Monoclinic Zr4AlIn from first principles

Zr4AlIn was modelled from Zr2In (P63/mmc) by replacing 50% of the In by Al in an ordered pattern, then rearranging the In and Al atoms into a pattern of space group Cm.

Method
Our DFT code relaxed the cell in r2SCAN, with our DFT code's soft PAW datasets, plane waves to 500 eV, Gaussian smearing of 0.1 eV. That geometry also served for the hybrid HSE06 (our DFT code).

Computing times, on virtual CPUs of a shared Intel Xeon server
Method | k-points | One run
r2SCAN (our DFT code) | 5×5×4 | 3.9 min on 16 CPUs
r2SCAN (VASP) | 5×5×4 | not given
r2SCAN+rVV10 (our DFT code) | 5×5×4 | 7.2 min on 4 CPUs
HSE06 (our DFT code) | 5×5×4 | 8.7 min on 16 CPUs
HSE12s (our DFT code) | 5×5×4 | 9.1 min on 16 CPUs
One run is the wall time to compute the 24-atom cell from scratch, at fixed geometry with those k-points, plus any analysis of its bands, orbitals and charges, which differs between methods.

HSE06 tends to make a metal's bands too wide and its moments too large, so a GGA is often nearer to measurement. The density of states is a broadened average over interpolated bands, and can be 20% or more from the value at the Fermi level itself. The k-mesh alone can make changes of about 3% in the density of states, so its trend here is hardly resolved.

Properties
Formation energy (eV/atom): r2SCAN gives −0.372
Volume per atom (Å³): r2SCAN gives 21.48
Density of states within 0.4 eV of E_F (states/eV per atom): r2SCAN gives 0.90, HSE06 gives 0.73

It has no band gap in r2SCAN, and the states at the Fermi level are mainly Zr d. It has none in HSE06 or HSE12s either.

Stability
At 0 K, the machine-learned potential PET-OMat-S finds no imaginary vibration at the zone centre.

Structure
data_Zr4AlIn
_symmetry_space_group_name_H-M 'Cm'
_symmetry_Int_Tables_number 8
_cell_length_a 11.986
_cell_length_b 9.974
_cell_length_c 10.497
_cell_angle_alpha 90
_cell_angle_beta 124.76
_cell_angle_gamma 90
loop_
_atom_site_label
_atom_site_fract_x
_atom_site_fract_y
_atom_site_fract_z
Zr1 0.0082 0 0.0044
Zr2 0.2549 0.2509 0.4961
Zr3 0.507 0 0.0035
Zr4 0.2559 0 0.0082
Zr5 0.4988 0.2438 0.4959
Zr6 0.7526 0 0.9998
Zr7 0.0468 0.2548 0.8359
Zr8 0.7883 0 0.328
Zr9 0.2982 0 0.3333
Zr10 0.4639 0.2457 0.1697
Zr11 0.2188 0 0.668
Zr12 0.7046 0 0.6593
In1 0.2957 0.2514 0.8335
In2 0.0438 0 0.3335
Al1 0.5453 0 0.3322
Al2 0.2123 0.2492 0.167
In3 0.9647 0 0.6679
Al3 0.4613 0 0.6651